In6P5As (Pmm2)

In6P5As was derived from Ga6P5As (Pmm2; itself made from GaP by substitution) by replacing Ga by In.

The geometry is from PBE (VASP, 450 eV cutoff) under symmetry constraints. Single-point runs followed with the hybrid HSE06@PBE (GPAW) and r2SCAN (VASP). Values from the machine-learned potential PET-OMat-S follow a separate relaxation.

Computing times, on virtual CPUs of a shared server
Method | k-points | One run
PBE (VASP) | 6×2×5 | not given
r2SCAN (VASP) | 6×2×5 | not given
HSE06@PBE (GPAW) | 4×1×3 | 1.9 min on 4 CPUs
PET-OMat-S | n/a | under 1 s on 1 CPU
One run is the wall time to compute the 12-atom cell from scratch, at fixed geometry with those k-points, plus any analysis of its bands, orbitals and charges, which differs between methods.

The formation energy's elemental references include orthorhombic P.

The crystal is orthorhombic (Pmm2). Its primitive cell in POSCAR format:
In6P5As
1.0
0 0 4.2417
12.7302 0 0
0 5.9872 0
P In As
5 6 1
Direct
0 0.8303 0.2504
0.5 0.6642 0.7502
0 0.5 0.2491
0.5 0.3358 0.7502
0 0.1697 0.2504
0 0 0.0134
0.5 0.8279 0.4971
0 0.6655 0.9977
0.5 0.5 0.4974
0 0.3345 0.9977
0.5 0.1721 0.4971
0.5 0 0.7493

Band gap (eV): PBE gives 0.21, HSE06@PBE gives 0.84, r2SCAN gives 0.64
Formation energy (eV/atom): PBE gives −0.231, PET-OMat-S gives −0.229
Volume per atom (Å³): PBE gives 26.94, PET-OMat-S gives 26.95
Bulk modulus (GPa): PET-OMat-S gives 56

The PBE gap is so narrow that the bands may be crossed or inverted.

At 0 K, PET-OMat-S finds no imaginary vibration in a supercell of 48 atoms.